RuOsTe2Se2 (C2)

This crystal was derived from FeTeSe (P2/m) by replacing Fe by Os, then replacing 50% of the Os by Ru in an ordered pattern.

VASP relaxed the cell in r2SCAN, with PBE PAW potentials (Se, Ru_pv, Te, Os), a 450 eV cutoff, Gaussian smearing of 0.02 eV. A copy was also relaxed with PBEsol (GPAW) and the machine-learned potential PET-MAD-S 1.6.

Computing times, on virtual CPUs of a shared Intel Xeon server
Method | k-points | One run
r2SCAN (VASP) | 4×4×4 | not given
r2SCAN (GPAW) | 4×4×4 | 5.7 min on 8 CPUs
PBEsol (GPAW) | 4×4×4 | 2.4 min on 4 CPUs
TPSS (VASP) | 4×4×4 | not given
MN15-L (VASP) | 4×4×4 | not given
B3PW91 (VASP) | 2×2×2 | not given
HSE06 (VASP) | 2×2×2 | not given
PET-MAD-S 1.6 | n/a | under 1 s on 1 CPU
PBEsol+DMFT (w2dynamics) | 6×6×6 | not given
One run is the wall time to compute the 12-atom cell from scratch, at fixed geometry with those k-points, plus any analysis of its bands, orbitals and charges, which differs between methods. DMFT's k-points and times are for primitive cells, which can have fewer atoms, and one run covers its bands and all the iterations of its loop.

The crystal is monoclinic (C2). Its primitive cell in extended XYZ format, in Å:
12
Lattice="-5.1611 3.9327 0.0039 5.1611 3.9327 -0.0039 0.3369 -3.9327 -6.2264" pbc="T T T"
Ru 0 0.006 0
Ru -2.412 1.97 -3.111
Os 0 3.928 0
Os 2.749 1.962 -3.115
Se 1.721 -1.961 -5.408
Se 1.72 1.961 -5.399
Se -1.384 1.972 -0.819
Se -1.383 5.894 -0.827
Te 1.274 3.94 -2.266
Te 1.274 -0.008 -2.255
Te -0.937 0.007 -3.96
Te -0.937 3.925 -3.972

Property | Method and value
Formation energy (eV/atom) | r2SCAN gives −0.265, PBEsol gives −0.227, PET-MAD-S 1.6 gives −0.269
Volume per atom (Å³) | r2SCAN gives 21.06, PBEsol gives 20.45, PET-MAD-S 1.6 gives 21.12
Bulk modulus (GPa) | PET-MAD-S 1.6 gives 113

It has no band gap in r2SCAN. Dynamical mean-field theory (PBEsol+DMFT in w2dynamics; U = 4.7 eV and J = 0.62 eV on Ru d; a static U of 3 eV on Se p and 2 eV on Te p) describes the paramagnet at 600 K. Such results depend on U and J, and some true Mott insulators stay metals. The paramagnet is a semimetal, or has a gap too narrow to survive at this temperature. It has no large unscreened d moment.

At 0 K, PET-MAD-S 1.6 finds no imaginary vibration in a supercell of 48 atoms.